Relaxed structures: Ca3MgO4

In Ca3MgO4, one O atom in 16 (next to 5 Ca and 1 Mg) was replaced by S or Se. All runs used one cell of 32 atoms, in which the atoms and the lattice relaxed.

Ca3MgO4 (Cmmm), relaxed in HSE06:
{"group": "Cmmm", "cell": {"a": 6.603, "b": 9.329, "c": 3.303}, "sites": [["Ca", "2a", 0, 0, 0], ["Ca", "4f", 0.25, 0.25, 0.5], ["Mg", "2b", 0, 0.5, 0], ["O", "4h", 0.2362, 0.5, 0.5], ["O", "4i", 0, 0.2577, 0]]}

S substituting for O (next to 5 Ca and 1 Mg) in Ca3MgO4 (Cmmm), 1 in 16, relaxed in HSE06:
{"group": "Fmm2", "cell": {"a": 6.744, "b": 13.451, "c": 18.768}, "sites": [["Ca", "4a", 0, 0, 0.5069], ["Ca", "4a", 0, 0, 0.9998], ["Ca", "8c", 0, 0.2467, 0.2486], ["Ca", "16e", 0.2329, 0.1326, 0.876], ["Ca", "16e", 0.2487, 0.1263, 0.6251], ["Mg", "4a", 0, 0, 0.2395], ["Mg", "4a", 0, 0, 0.7497], ["Mg", "8c", 0, 0.248, 0.503], ["O", "4a", 0, 0, 0.13], ["O", "4a", 0, 0, 0.6299], ["O", "4a", 0, 0, 0.8715], ["O", "8c", 0, 0.2465, 0.3803], ["O", "8c", 0, 0.2497, 0.1197], ["O", "16e", 0.2431, 0.1224, 0.748], ["O", "16e", 0.2475, 0.1322, 0.0014], ["S", "4a", 0, 0, 0.3674]]}

S substituting for O (next to 5 Ca and 1 Mg) in Ca3MgO4 (Cmmm), 1 in 16, relaxed in PBEsol:
{"group": "Fmm2", "cell": {"a": 6.706, "b": 13.376, "c": 18.708}, "sites": [["Ca", "4a", 0, 0, 0.0002], ["Ca", "4a", 0, 0, 0.4931], ["Ca", "8c", 0, 0.2466, 0.7513], ["Ca", "16e", 0.2329, 0.1325, 0.124], ["Ca", "16e", 0.2488, 0.1263, 0.3749], ["Mg", "4a", 0, 0, 0.2502], ["Mg", "4a", 0, 0, 0.7603], ["Mg", "8c", 0, 0.2478, 0.4973], ["O", "4a", 0, 0, 0.1279], ["O", "4a", 0, 0, 0.3704], ["O", "4a", 0, 0, 0.8709], ["O", "8c", 0, 0.2461, 0.6204], ["O", "8c", 0, 0.2497, 0.8795], ["O", "16e", 0.2435, 0.1223, 0.2519], ["O", "16e", 0.2477, 0.1321, 0.9987], ["S", "4a", 0, 0, 0.632]]}

S substituting for O (next to 5 Ca and 1 Mg) in Ca3MgO4 (Cmmm), 1 in 16, relaxed in r2SCAN:
{"group": "Fmm2", "cell": {"a": 6.739, "b": 13.444, "c": 18.78}, "sites": [["Ca", "4a", 0, 0, 0.507], ["Ca", "4a", 0, 0, 0.9998], ["Ca", "8c", 0, 0.2467, 0.2486], ["Ca", "16e", 0.2327, 0.1326, 0.876], ["Ca", "16e", 0.2488, 0.1263, 0.6251], ["Mg", "4a", 0, 0, 0.2397], ["Mg", "4a", 0, 0, 0.7497], ["Mg", "8c", 0, 0.248, 0.5028], ["O", "4a", 0, 0, 0.1297], ["O", "4a", 0, 0, 0.63], ["O", "4a", 0, 0, 0.8716], ["O", "8c", 0, 0.2462, 0.3801], ["O", "8c", 0, 0.2497, 0.1199], ["O", "16e", 0.2432, 0.1221, 0.7481], ["O", "16e", 0.2475, 0.1324, 0.0014], ["S", "4a", 0, 0, 0.3676]]}

Se substituting for O (next to 5 Ca and 1 Mg) in Ca3MgO4 (Cmmm), 1 in 16, relaxed in HSE06:
32
Lattice="0 0.0416 6.9544 6.8283 -0.0208 -3.4772 0 9.3076 3.5358" pbc="T T T"
O 5.222 0 -2.012
Ca 5.115 2.287 -1.718
Mg 6.826 4.601 -0.276
Ca 6.729 0.024 -0.1
O 6.797 2.489 -0.004
O 3.401 2.206 0.132
Ca 3.401 4.629 0.11
Mg 3.401 0.289 0.72
Ca 5.271 6.922 1.593
O 1.642 0.077 1.696
O 5.159 0.077 1.696
Ca 1.625 2.372 1.802
Ca 5.176 2.372 1.802
O 1.66 4.633 1.894
O 5.141 4.633 1.894
Mg 6.803 4.622 3.201
O 0.025 6.792 3.445
O 6.776 6.792 3.445
Se 3.401 7.292 3.425
O 3.401 2.211 3.576
Ca 3.401 4.536 3.586
O 1.579 0.042 4.942
Ca 1.686 2.329 5.236
O 1.683 4.652 5.412
O 5.118 4.652 5.412
Ca 1.611 6.984 5.375
Ca 5.19 6.984 5.375
Ca 0.072 0.065 6.854
O 0.005 2.53 6.951
O 3.401 7.122 7.005
Mg 3.401 9.287 7.463
Ca 1.53 6.963 8.547

Se substituting for O (next to 5 Ca and 1 Mg) in Ca3MgO4 (Cmmm), 1 in 16, relaxed in PBEsol:
32
Lattice="0 0.037 6.8266 6.7526 -0.0185 -3.4133 0 9.3278 3.4647" pbc="T T T"
O 5.138 0.009 -1.935
Ca 5.06 2.292 -1.68
Ca 6.656 0.024 -0.071
O 6.723 2.453 0.023
Ca 3.363 4.646 0.045
O 3.363 2.243 0.089
Mg 3.363 0.284 0.58
Ca 5.2 6.954 1.572
O 1.669 0.075 1.709
O 5.056 0.075 1.709
O 1.596 4.647 1.741
O 5.13 4.647 1.741
Ca 1.612 2.375 1.774
Ca 5.114 2.375 1.774
Mg 0.039 4.631 3.407
Mg 6.687 4.631 3.407
O 0.048 6.854 3.413
O 6.678 6.854 3.413
Se 3.363 7.257 3.387
O 3.363 2.247 3.474
Ca 3.363 4.542 3.463
O 1.588 0.046 4.891
Ca 1.666 2.329 5.147
O 1.611 4.654 5.166
O 5.115 4.654 5.166
Ca 1.57 6.983 5.282
Ca 5.155 6.983 5.282
Ca 0.07 0.061 6.756
O 0.003 2.49 6.849
O 3.363 7.076 6.858
Mg 3.363 9.332 7.174
Ca 1.526 6.991 8.398

Se substituting for O (next to 5 Ca and 1 Mg) in Ca3MgO4 (Cmmm), 1 in 16, relaxed in r2SCAN:
32
Lattice="0 0.0387 6.8988 6.7966 -0.0193 -3.4494 0 9.3335 3.5036" pbc="T T T"
O 5.179 0.005 -1.978
Ca 5.095 2.295 -1.702
Ca 6.696 0.024 -0.086
O 6.766 2.474 0.01
O 3.385 2.224 0.106
Ca 3.385 4.646 0.087
Mg 3.385 0.281 0.636
Ca 5.236 6.954 1.583
O 1.667 0.075 1.707
O 5.103 0.075 1.707
Ca 1.623 2.376 1.789
Ca 5.147 2.376 1.789
O 1.628 4.648 1.839
O 5.142 4.648 1.839
Mg 0.01 4.635 3.267
Mg 6.76 4.635 3.267
O 0.04 6.837 3.436
O 6.729 6.837 3.436
Se 3.385 7.278 3.418
O 3.385 2.231 3.525
Ca 3.385 4.545 3.538
O 1.591 0.044 4.92
Ca 1.675 2.333 5.197
O 1.635 4.661 5.323
O 5.135 4.661 5.323
Ca 1.586 6.996 5.335
Ca 5.183 6.996 5.335
Ca 0.074 0.062 6.813
O 0.003 2.512 6.909
O 3.385 7.11 6.94
Mg 3.385 9.338 7.3
Ca 1.534 6.993 8.481
